Relaxed structures: Li2BaGa2

Films of Li2BaGa2 with (100) faces were cut to different thicknesses. Each has the bulk's composition, and bare surfaces. Indices refer to the conventional cell of the ordered crystal (I4/mmm). The in-plane lattice was held at the bulk's, and all atoms relaxed.

Li2BaGa2 (I4/mmm), relaxed in PBEsol (GPAW):
{"group": "I4/mmm", "cell": {"a": 4.96, "c": 9.532}, "sites": [["Ba", "2a", 0, 0, 0], ["Ga", "4e", 0, 0, 0.3712], ["Li", "4d", 0, 0.5, 0.25]]}

The (100) surface of Li2BaGa2 (I4/mmm), 4.9 Å film, relaxed in PBEsol (GPAW):
10
Lattice="4.9595 0 0 0 9.5303 0 0 0 15.4721" pbc="T T F"
Li 0 1.621 6.082
Li 0 7.909 6.082
Ba 2.48 4.765 6.332
Ga 2.48 1.312 7.166
Ga 2.48 8.218 7.166
Ga 0 3.453 8.306
Ga 0 6.077 8.306
Ba 0 0 9.14
Li 2.48 3.144 9.39
Li 2.48 6.386 9.39

The (100) surface of Li2BaGa2 (I4/mmm), 7.4 Å film, relaxed in PBEsol (GPAW):
15
Lattice="4.9595 0 0 0 9.5303 0 0 0 17.9442" pbc="T T F"
Li 0 1.681 5.942
Li 0 7.85 5.942
Ga 2.48 1.211 6.588
Ga 2.48 8.319 6.588
Ba 2.48 4.765 6.734
Ba 0 0 8.972
Li 2.48 2.259 8.972
Ga 0 3.425 8.972
Ga 0 6.105 8.972
Li 2.48 7.272 8.972
Ba 2.48 4.765 11.21
Ga 2.48 1.211 11.356
Ga 2.48 8.319 11.356
Li 0 1.681 12.002
Li 0 7.85 12.002

The (100) surface of Li2BaGa2 (I4/mmm), 9.9 Å film, relaxed in PBEsol (GPAW):
20
Lattice="4.9595 0 0 0 9.5303 0 0 0 20.4163" pbc="T T F"
Li 0 1.684 6.088
Li 0 7.846 6.088
Ba 2.48 4.765 6.543
Ga 2.48 1.237 6.798
Ga 2.48 8.293 6.798
Ga 0 3.471 8.584
Ga 0 6.06 8.584
Ba 0 0 9.101
Li 2.48 2.333 9.233
Li 2.48 7.197 9.233
Li 0 2.432 11.183
Li 0 7.098 11.183
Ba 2.48 4.765 11.315
Ga 2.48 1.295 11.832
Ga 2.48 8.236 11.832
Ga 0 3.528 13.618
Ga 0 6.002 13.618
Ba 0 0 13.873
Li 2.48 3.081 14.328
Li 2.48 6.449 14.328
